YCrTeO6 (P-31c)

The starting structure is Materials Project mp-1105234.

Method
VASP relaxed the atoms and the lattice in PBE+U, with PBE PAW potentials (O, Cr_pv, Y_sv, Te), a 520 eV cutoff, Gaussian smearing of 0.05 eV, U = 3.7 eV on Cr d and 5×5×2 k-points along the computed cell's own vectors. r2SCAN was run once at that geometry, with no U, from the same starting spins. Its potential for Cr has the 3p shell in the core. The spins are collinear and spin–orbit coupling is left out, so no moment has an orbital part. An atom's moment is the part within a sphere round it, so the atoms' moments needn't add up to the cell's. In a test, such moments on V to Ni lay typically 0.2 to 0.4 μB from measured ordered moments. In a test, a search of spin orders like the one below ended with antiparallel spins for three in four known antiferromagnets, and with parallel ones for seven in eight ferromagnets.

Computing times, on virtual CPUs of a shared server
Method | k-points | Work | Runs | Total CPU time
PBE+U (VASP) | 5×5×2 | 1 cell of 18 atoms, relaxed | 3 | 22 min
r2SCAN (VASP) | 5×5×2 | 1 cell of 18 atoms, fixed geometry | 1 | 18 min
A total includes any relaxation, mostly from another method's geometry, and further runs for band edges, spin states, other properties or references, whose cells and meshes can differ.

The PBE+U formation energy is against the pure elements, each relaxed by the same method but with no U on Cr. It includes the fitted corrections of Wang et al. (2021) that the Materials Project uses: −0.687 eV for each O and −1.999 eV for each Cr. In a test on known compounds, such values lay typically 0.05 eV per atom from measured enthalpies, and over 0.18 in one case of ten. It doesn't show whether the crystal is stable against other compounds.

Structure
The crystal is trigonal, P-31c (No. 163), with a = 5.187 Å, c = 9.802 Å. These and the sites are of the conventional cell, and the computed one has 18 atoms.

Element | Site | Position | Spin moment in PBE+U (μB) | Spin moment in r2SCAN (μB)
O | 12i | 0.3644, 0.0096, 0.3606 | −0.01 | 0.00
Cr | 2c | 1/3, 2/3, 1/4 | 2.92 | 2.85
Y | 2b | 0, 0, 0 | 0.01 | 0.01
Te | 2d | 2/3, 1/3, 1/4 | 0.02 | 0.03

Results
Net spin moment of the 18-atom cell: PBE+U gives 6.00 μB, r2SCAN gives 6.00 μB
Formation energy: PBE+U gives −2.549 eV/atom
Volume: PBE+U gives 12.69 Å³ per atom

In PBE+U the state given has parallel spins, and a gap at the computed k-points. Its spins started with sizes of 4 μB on Cr. The crystal was first relaxed from a start with parallel spins, and one other pattern of signs was then tried at that geometry. The first state is the one given. The other had antiparallel spins that cancel, and lay within 1 meV per atom of Cr of it, above or below. So small a difference leaves the true order open. The relaxation kept the symmetry of the atoms and their starting spins. Any distortions of under 0.02 Å were then averaged out.